Crystal record: Sn2GeTe3Se (Cm)

Sn2GeTe3Se was modelled from Sn2GeTe4 (C2/m) by replacing 25% of the Te by Se in an ordered pattern.

PBEsol: plane-wave DFT, gave the structure
HSE06: hybrid DFT, relaxed for itself
HISS+SOC: hybrid DFT, relaxed for itself
PET-OMAD-S: machine-learned potential, relaxed for itself

Computing times, on virtual CPUs of a shared AMD EPYC server
Method | k-points | One run
PBEsol | 9×6×9 | 2.8 min on 1 CPU
r2SCAN | 9×6×9 | 71 s on 2 CPUs
HSE06 | 7×5×7 | 2.2 min on 8 CPUs
HISS+SOC | 7×5×7 | 8.3 min on 16 CPUs
PET-OMAD-S | n/a | under 1 s on 1 CPU
One run is the wall time to compute the 7-atom cell from scratch, at fixed geometry with those k-points, plus any analysis of its bands, orbitals and charges, which differs between methods.

HSE06 tends to make a metal's bands too wide and its moments too large, so a GGA is often nearer to measurement. HISS+SOC tends to make a metal's bands too wide and its moments too large, so a GGA is often nearer to measurement. HISS is a doubly range-separated hybrid on PBE, with exact exchange only at middle range. The density of states is a broadened average over interpolated bands, and can be 20% or more from the value at the Fermi level itself.

The crystal is monoclinic (Cm). Its primitive cell in extended XYZ format, in Å:
7
Lattice="0 4.0599 0 -3.4254 0 6.2889 8.0328 -2.03 -0.0682" pbc="T T T"
Ge 7.952 2.03 0.047
Sn 3.102 0 1.623
Sn 1.426 2.03 4.508
Se 0.558 0 2.755
Te 4.254 2.03 3.43
Te 5.957 0 0.359
Te -1.393 2.03 5.872

At 0 K, PBEsol finds no imaginary vibration at the zone centre.

Property | PBEsol | HSE06 | HISS+SOC | PET-OMAD-S
Formation energy (eV/atom) | −0.193 | −0.164 | n/a | −0.194
Volume per atom (Å³) | 29.16 | 30.20 | 30.09 | 28.89
Bulk modulus (GPa) | 35 | n/a | n/a | 36
Density of states within 0.4 eV of E_F (states/eV per atom) | 0.38 | 0.31 | 0.29 | n/a
Shear modulus (GPa) | 15 | n/a | n/a | 18
Debye temperature from elasticity (K) | 166 | n/a | n/a | 181

It has no band gap in PBEsol. It has none in HSE06 or HISS+SOC either.